Relaxed structures: HfPtSe3Te

Sheets with different numbers of (100) layers were taken from layered HfPtSe3Te, stacked as in the bulk. Indices refer to the conventional cell of the ordered crystal (Pm). Each sheet stands free in vacuum, and its atoms and in-plane lattice relaxed.

HfPtSe3Te (Pm), relaxed in r2SCAN+rVV10 (VASP):
{"group": "Pm", "cell": {"a": 6.338, "b": 3.785, "c": 12.458, "beta": 90.75}, "sites": [["Hf", "1a", 0.0143, 0, 0.5198], ["Hf", "1a", 0.0312, 0, 0.0183], ["Pt", "1b", 0.991, 0.5, 0.2352], ["Pt", "1b", 0.9961, 0.5, 0.7429], ["Se", "1a", 0.1959, 0, 0.3223], ["Se", "1a", 0.2149, 0, 0.8232], ["Se", "1a", 0.7516, 0, 0.1662], ["Se", "1b", 0.2688, 0.5, 0.583], ["Se", "1b", 0.2873, 0.5, 0.0847], ["Se", "1b", 0.791, 0.5, 0.9166], ["Te", "1a", 0.7177, 0, 0.6808], ["Te", "1b", 0.7402, 0.5, 0.4071]]}

A sheet of HfPtSe3Te (Pm), 1 layer, relaxed in PBE+D3(BJ) (VASP):
12
Lattice="12.3212 0 0 0 3.7395 0 0 0 16.6578" pbc="T T F"
Se 1.047 1.87 6.476
Se 7.174 1.87 6.594
Se 10.089 0 6.97
Se 3.979 0 7.121
Hf 0.242 0 8.124
Hf 6.471 0 8.25
Pt 2.877 1.87 8.423
Pt 9.106 1.87 8.395
Se 11.311 1.87 9.665
Se 2.033 0 9.974
Te 5.05 1.87 10.009
Te 8.387 0 10.241

A sheet of HfPtSe3Te (Pm), 2 layers, relaxed in PBE+D3(BJ) (VASP):
24
Lattice="12.2965 0 0 0 3.75 0 0 0 22.7114" pbc="T T F"
Se 1.036 1.875 6.468
Se 7.167 1.875 6.522
Se 10.111 0 6.885
Se 3.966 0 7.07
Hf 0.25 0 8.119
Hf 6.456 0 8.17
Pt 9.106 1.875 8.295
Pt 2.877 1.875 8.388
Se 11.277 1.875 9.654
Se 2.075 0 9.942
Te 5.054 1.875 9.971
Te 8.413 0 10.107
Se 1.068 1.875 12.57
Se 7.199 1.875 12.694
Se 10.168 0 13.134
Se 4.055 0 13.194
Hf 0.346 0 14.251
Hf 6.54 0 14.369
Pt 2.956 1.875 14.493
Pt 9.168 1.875 14.526
Se 11.393 1.875 15.782
Se 2.147 0 16.07
Te 5.135 1.875 16.085
Te 8.443 0 16.366

A sheet of HfPtSe3Te (Pm), 2 layers, relaxed in r2SCAN+rVV10 (VASP):
24
Lattice="12.4551 0 0 0 3.7744 0 0 0 22.7114" pbc="T T F"
Se 1.05 1.887 6.387
Se 7.255 1.887 6.486
Se 10.207 0 6.79
Se 3.997 0 6.969
Hf 0.195 0 7.984
Hf 6.476 0 8.087
Pt 9.241 1.887 8.205
Pt 2.927 1.887 8.269
Se 11.413 1.887 9.518
Se 2.065 0 9.768
Te 5.085 1.887 9.856
Te 8.5 0 9.976
Se 1.145 1.887 12.716
Se 7.351 1.887 12.879
Se 10.312 0 13.226
Se 4.117 0 13.321
Hf 0.331 0 14.334
Hf 6.591 0 14.496
Pt 3.04 1.887 14.611
Pt 9.352 1.887 14.631
Se 11.556 1.887 15.868
Se 2.174 0 16.123
Te 5.195 1.887 16.206
Te 8.589 0 16.419
